Relaxed structures: Zr2NiAs2

In Zr2NiAs2, every Ni atom was replaced by Co or Cu. Each began in the structure of Zr2NiAs2, and the atoms and the lattice relaxed within its symmetry.

Zr2NiAs2 (P63/mmc), relaxed in r2SCAN (our DFT code):
{"group": "P6_3/mmc", "cell": {"a": 3.907, "c": 13.251}, "sites": [["As", "2a", 0, 0, 0], ["As", "2c", "1/3", "2/3", 0.25], ["Ni", "2b", 0, 0, 0.25], ["Zr", "4f", "1/3", "2/3", 0.6122]]}

Zr2NiAs2 (P63/mmc), relaxed in PBEsol (our DFT code):
{"group": "P6_3/mmc", "cell": {"a": 3.897, "c": 12.971}, "sites": [["As", "2a", 0, 0, 0], ["As", "2c", "1/3", "2/3", 0.25], ["Ni", "2b", 0, 0, 0.25], ["Zr", "4f", "1/3", "2/3", 0.6119]]}

Zr2NiAs2 (P63/mmc), relaxed in LDA (VASP):
{"group": "P6_3/mmc", "cell": {"a": 3.875, "c": 12.901}, "sites": [["As", "2a", 0, 0, 0], ["As", "2c", "1/3", "2/3", 0.25], ["Ni", "2b", 0, 0, 0.25], ["Zr", "4f", "1/3", "2/3", 0.612]]}

Zr2NiAs2 (P63/mmc), relaxed in MS-PBEl (VASP):
{"group": "P6_3/mmc", "cell": {"a": 3.912, "c": 13.128}, "sites": [["As", "2a", 0, 0, 0], ["As", "2c", "1/3", "2/3", 0.25], ["Ni", "2b", 0, 0, 0.25], ["Zr", "4f", "1/3", "2/3", 0.6121]]}

Zr2NiAs2 (P63/mmc), relaxed in HSE06 (our DFT code):
{"group": "P6_3/mmc", "cell": {"a": 3.903, "c": 13.079}, "sites": [["As", "2a", 0, 0, 0], ["As", "2c", "1/3", "2/3", 0.25], ["Ni", "2b", 0, 0, 0.25], ["Zr", "4f", "1/3", "2/3", 0.612]]}

Zr2CoAs2 (P63/mmc), spin-polarized, unstable to distortion according to a learned potential, relaxed in LDA (VASP):
{"group": "P6_3/mmc", "cell": {"a": 3.94, "c": 12.35}, "sites": [["As", "2a", 0, 0, 0], ["As", "2c", "1/3", "2/3", 0.25], ["Co", "2b", 0, 0, 0.25], ["Zr", "4f", "1/3", "2/3", 0.6148]]}

Zr2CoAs2 (P63/mmc), spin-polarized, unstable to distortion according to a learned potential, relaxed in MS-PBEl (VASP):
{"group": "P6_3/mmc", "cell": {"a": 3.996, "c": 12.51}, "sites": [["As", "2a", 0, 0, 0], ["As", "2c", "1/3", "2/3", 0.25], ["Co", "2b", 0, 0, 0.25], ["Zr", "4f", "1/3", "2/3", 0.6153]]}

Zr2CoAs2 (P63/mmc), spin-polarized, unstable to distortion according to a learned potential, relaxed in HSE06 (our DFT code):
{"group": "P6_3/mmc", "cell": {"a": 3.994, "c": 12.51}, "sites": [["As", "2a", 0, 0, 0], ["As", "2c", "1/3", "2/3", 0.25], ["Co", "2b", 0, 0, 0.25], ["Zr", "4f", "1/3", "2/3", 0.6146]]}

Zr2CuAs2 (P63/mmc), relaxed in LDA (VASP):
{"group": "P6_3/mmc", "cell": {"a": 3.924, "c": 12.886}, "sites": [["As", "2a", 0, 0, 0], ["As", "2c", "1/3", "2/3", 0.25], ["Cu", "2b", 0, 0, 0.25], ["Zr", "4f", "1/3", "2/3", 0.6085]]}

Zr2CuAs2 (P63/mmc), relaxed in MS-PBEl (VASP):
{"group": "P6_3/mmc", "cell": {"a": 3.967, "c": 13.092}, "sites": [["As", "2a", 0, 0, 0], ["As", "2c", "1/3", "2/3", 0.25], ["Cu", "2b", 0, 0, 0.25], ["Zr", "4f", "1/3", "2/3", 0.6086]]}

Zr2CuAs2 (P63/mmc), relaxed in HSE06 (our DFT code):
{"group": "P6_3/mmc", "cell": {"a": 3.984, "c": 12.958}, "sites": [["As", "2a", 0, 0, 0], ["As", "2c", "1/3", "2/3", 0.25], ["Cu", "2b", 0, 0, 0.25], ["Zr", "4f", "1/3", "2/3", 0.605]]}
